Crystal record: Co2NiGeSi2 (P4/mmm)

The starting structure is that of CoSi (Pm-3m), with 1/3 of the Si replaced by Ge and 1/3 of the Co replaced by Ni in one ordered arrangement.

How was it computed?
We optimised the atoms and lattice with plane-wave PBEsol in VASP, keeping the symmetry. We then ran MS0 (VASP) on the result. For comparison we relaxed it with the machine-learned potential MACE-MPA-0 and r2SCAN (GPAW).

Computing times, on virtual CPUs of a shared Intel Xeon server
Method | k-points | One run
PBEsol (VASP) | 13×13×4 | not given
MS0 (VASP) | 13×13×4 | not given
r2SCAN (GPAW) | 13×13×4 | 21 min on 8 CPUs
RPA@PBEsol (VASP) | n/a | not given
MACE-MPA-0 | n/a | under 1 s on 1 CPU
One run is the wall time to compute the 6-atom cell from scratch, at fixed geometry with those k-points, plus any analysis of its bands, orbitals and charges, which differs between methods. The RPA's time for a cell covers about twenty starts of its program, on the primitive cell and several k-meshes, which count as one run.

A machine-learned potential finds that this structure, once disturbed, distorts and gains at least 69 meV per atom. MS0 is the first meta-GGA “made simple”. The density of states is a broadened average over interpolated bands, and can be 20% or more from the value at the Fermi level itself. Bulk Co2NiGeSi2 was computed with parallel spins. At its relaxed geometry under PBEsol, one antiparallel start ends about 25 meV per magnetic atom higher, and no other order was tried.

Where are the atoms?
The crystal is tetragonal (P4/mmm). Its primitive cell in extended XYZ format, in Å:
6
Lattice="2.7573 0 0 0 2.7573 0 0 0 8.7985" pbc="T T T"
Si 1.379 1.379 1.433
Si 1.379 1.379 7.366
Co 0 0 2.734
Co 0 0 6.065
Ni 0 0 0
Ge 1.379 1.379 4.399

What does the calculation predict?
Method | Formation energy (eV/atom) | Spin moment per atom (μB) | Volume per atom (Å³) | Density of states at E_F (states/eV per atom)
PBEsol | −0.362 | 0.13 | 11.15 | 0.60
MACE-MPA-0 | −0.274 | n/a | 11.30 | n/a
MS0 | n/a | 0.25 | n/a | 0.33
r2SCAN | −0.148 | 0.22 | 11.24 | 0.41

It has no band gap in PBEsol, and the states at the Fermi level are mainly Co d.

What is known of its stability?
At 0 K, MACE-MPA-0 finds it unstable against strain. The RPA's numerical error is about 5 meV per atom in a crystal with a clear gap and 15 in one without (40 in a magnetic metal), or at times three times that, so it doesn't resolve smaller differences. Its formation energies count from magnetic elements whose own energies can be 0.1 to 0.2 eV per atom off. In RPA@PBEsol (VASP), at the PBEsol geometry and so with some strain energy, this crystal's formation energy from the elements is −0.118 eV/atom.